Crystal record: LuZrSi2 (Amm2)

This crystal was derived from YSi (Cmcm) by replacing 50% of the Y by Lu in an ordered pattern, then replacing Y by Zr.

Our DFT code relaxed the cell in r2SCAN, with our DFT code's soft PAW datasets, plane waves to 500 eV, Gaussian smearing of 0.1 eV. A copy was also relaxed with the hybrid HSE06 (our DFT code), PBEsol (our DFT code) and the machine-learned potential PET-OMat-S.

Computing times, on virtual CPUs of a shared AMD EPYC server
Method | k-points | One run
r2SCAN (our DFT code) | 10×10×10 | 76 s on 1 CPU
PBEsol (our DFT code) | 10×10×10 | 40 s on 1 CPU
MS-B86bl (VASP) | 10×10×10 | not given
r2SCAN+D3(BJ) (our DFT code) | 10×10×10 | 49 s on 1 CPU
HSEsol (our DFT code) | 8×8×8 | 49 s on 4 CPUs
HSE06 (our DFT code) | 8×8×8 | 48 s on 4 CPUs
PET-OMat-S | n/a | under 1 s on 1 CPU
One run is the wall time to compute the 4-atom cell from scratch, at fixed geometry with those k-points, plus any analysis of its bands, orbitals and charges, which differs between methods.

The Fermi velocity is from interpolated bands, which at times puts it 10 to 20% too low. HSE06 tends to make a metal's bands too wide and its moments too large, so a GGA is often nearer to measurement. The density of states is a broadened average over interpolated bands, and can be 20% or more from the value at the Fermi level itself.

Property | r2SCAN | HSE06 | PBEsol | PET-OMat-S
Formation energy (eV/atom) | −0.898 | −0.907 | −0.923 | −0.836
Volume per atom (Å³) | 18.61 | 18.63 | 18.18 | 18.89
Bulk modulus (GPa) | 122 | 124 | 126 | 117
Density of states at E_F (states/eV per atom) | 0.39 | 0.33 | 0.42 | n/a
Shear modulus (GPa) | 82 | 84 | 82 | 73
Debye temperature from elasticity (K) | 421 | 426 | 419 | 397
Highest phonon at Γ (cm⁻¹) | n/a | 366 | 374 | 358
Mean Fermi velocity (10⁵ m/s) | 4.3 | 5.2 | 4.0 | n/a

It has no band gap in r2SCAN, and the states at the Fermi level are mainly Zr d and Lu d. It has none in HSEsol or HSE06 either. Local-orbital optB88-vdW in the program CP2K has no result, as it failed a test of convergence.

At 0 K, PBEsol finds no imaginary vibration at the zone centre.

The crystal is orthorhombic (Amm2). Its primitive cell in extended XYZ format, in Å:
4
Lattice="0 0 -3.7698 -1.9574 5.0451 0 1.9575 5.0451 0" pbc="T T T"
Si 0 4.231 -2.827
Si 0 5.827 -0.942
Lu 0 1.446 -2.827
Zr 0 8.676 -0.942